Relaxed structures: SnGe9Si6

A uniaxial stress strained SnGe9Si6 along [0001]. Positive strain is tensile. Indices refer to the conventional cell of the ordered crystal (P3m1). The atoms and the rest of the lattice relaxed, so that the only stress is the imposed one.

SnGe9Si6 (P3m1), -0.5% uniaxial strain along [0001], relaxed in PBE (GPAW):
{"group": "P3m1", "cell": {"a": 4.027, "c": 26.313}, "sites": [["Ge", "1a", 0, 0, 0.9176], ["Ge", "1b", "1/3", "2/3", 0.0437], ["Ge", "1b", "1/3", "2/3", 0.291], ["Ge", "1b", "1/3", "2/3", 0.5512], ["Ge", "1b", "1/3", "2/3", 0.7952], ["Ge", "1b", "1/3", "2/3", 0.9497], ["Ge", "1c", "2/3", "1/3", 0.0754], ["Ge", "1c", "2/3", "1/3", 0.1705], ["Ge", "1c", "2/3", "1/3", 0.6737], ["Si", "1a", 0, 0, 0.4319], ["Si", "1a", 0, 0, 0.8249], ["Si", "1b", "1/3", "2/3", 0.1998], ["Si", "1b", "1/3", "2/3", 0.459], ["Si", "1b", "1/3", "2/3", 0.7032], ["Si", "1c", "2/3", "1/3", 0.5808], ["Sn", "1a", 0, 0, 0.3324]]}

SnGe9Si6 (P3m1), +0.5% uniaxial strain along [0001], relaxed in PBE (GPAW):
{"group": "P3m1", "cell": {"a": 4.02, "c": 26.577}, "sites": [["Ge", "1a", 0, 0, 0.9173], ["Ge", "1b", "1/3", "2/3", 0.0434], ["Ge", "1b", "1/3", "2/3", 0.2909], ["Ge", "1b", "1/3", "2/3", 0.5511], ["Ge", "1b", "1/3", "2/3", 0.7949], ["Ge", "1b", "1/3", "2/3", 0.9497], ["Ge", "1c", "2/3", "1/3", 0.0756], ["Ge", "1c", "2/3", "1/3", 0.1704], ["Ge", "1c", "2/3", "1/3", 0.6735], ["Si", "1a", 0, 0, 0.4318], ["Si", "1a", 0, 0, 0.825], ["Si", "1b", "1/3", "2/3", 0.2002], ["Si", "1b", "1/3", "2/3", 0.4592], ["Si", "1b", "1/3", "2/3", 0.7034], ["Si", "1c", "2/3", "1/3", 0.581], ["Sn", "1a", 0, 0, 0.3326]]}

SnGe9Si6 (P3m1), +1% uniaxial strain along [0001], relaxed in PBE (GPAW):
{"group": "P3m1", "cell": {"a": 4.015, "c": 26.709}, "sites": [["Ge", "1a", 0, 0, 0.9171], ["Ge", "1b", "1/3", "2/3", 0.0432], ["Ge", "1b", "1/3", "2/3", 0.2909], ["Ge", "1b", "1/3", "2/3", 0.551], ["Ge", "1b", "1/3", "2/3", 0.7948], ["Ge", "1b", "1/3", "2/3", 0.9497], ["Ge", "1c", "2/3", "1/3", 0.0757], ["Ge", "1c", "2/3", "1/3", 0.1703], ["Ge", "1c", "2/3", "1/3", 0.6734], ["Si", "1a", 0, 0, 0.4318], ["Si", "1a", 0, 0, 0.825], ["Si", "1b", "1/3", "2/3", 0.2004], ["Si", "1b", "1/3", "2/3", 0.4594], ["Si", "1b", "1/3", "2/3", 0.7035], ["Si", "1c", "2/3", "1/3", 0.5812], ["Sn", "1a", 0, 0, 0.3328]]}

SnGe9Si6 (P3m1), +1% uniaxial strain along [0001], other dimensions held, relaxed in PBE (GPAW):
{"group": "P3m1", "cell": {"a": 4.024, "c": 26.709}, "sites": [["Ge", "1a", 0, 0, 0.9171], ["Ge", "1b", "1/3", "2/3", 0.0432], ["Ge", "1b", "1/3", "2/3", 0.291], ["Ge", "1b", "1/3", "2/3", 0.551], ["Ge", "1b", "1/3", "2/3", 0.7948], ["Ge", "1b", "1/3", "2/3", 0.9497], ["Ge", "1c", "2/3", "1/3", 0.0756], ["Ge", "1c", "2/3", "1/3", 0.1704], ["Ge", "1c", "2/3", "1/3", 0.6734], ["Si", "1a", 0, 0, 0.4318], ["Si", "1a", 0, 0, 0.8249], ["Si", "1b", "1/3", "2/3", 0.2004], ["Si", "1b", "1/3", "2/3", 0.4593], ["Si", "1b", "1/3", "2/3", 0.7034], ["Si", "1c", "2/3", "1/3", 0.5811], ["Sn", "1a", 0, 0, 0.3327]]}
